Relaxed structures: NiAgSn6

The Ni and Ag atoms of NiAgSn6 were arranged in different patterns on the sites that they share. All patterns used one cell of 24 atoms with 6 of these sites, and the atoms and the lattice relaxed.

NiAgSn6 (R-3), relaxed in PBEsol:
{"group": "R-3", "cell": {"a": 6.397, "c": 15.953}, "sites": [["Ag", "3b", 0, 0, 0.5], ["Ni", "3a", 0, 0, 0], ["Sn", "18f", 0.033, 0.633, 0.4142]]}

NiAgSn6 (P3), relaxed in PBEsol:
{"group": "P3", "cell": {"a": 6.395, "c": 15.958}, "sites": [["Ag", "1b", "1/3", "2/3", 0.1682], ["Ag", "1b", "1/3", "2/3", 0.6558], ["Ag", "1c", "2/3", "1/3", 0.8423], ["Ni", "1a", 0, 0, 0.0026], ["Ni", "1a", 0, 0, 0.4921], ["Ni", "1c", "2/3", "1/3", 0.3405], ["Sn", "3d", 0.0365, 0.3673, 0.415], ["Sn", "3d", 0.0728, 0.7116, 0.9181], ["Sn", "3d", 0.2779, 0.0011, 0.7482], ["Sn", "3d", 0.3046, 0.2675, 0.2542], ["Sn", "3d", 0.3599, 0.2886, 0.5796], ["Sn", "3d", 0.3655, 0.0692, 0.0845]]}

NiAgSn6 (P-3), relaxed in PBEsol:
{"group": "P-3", "cell": {"a": 6.469, "c": 15.516}, "sites": [["Ag", "1b", 0, 0, 0.5], ["Ag", "2d", "1/3", "2/3", 0.3159], ["Ni", "1a", 0, 0, 0], ["Ni", "2d", "1/3", "2/3", 0.8443], ["Sn", "6g", 0.0349, 0.3661, 0.0797], ["Sn", "6g", 0.0465, 0.3043, 0.7568], ["Sn", "6g", 0.0519, 0.6552, 0.5854]]}
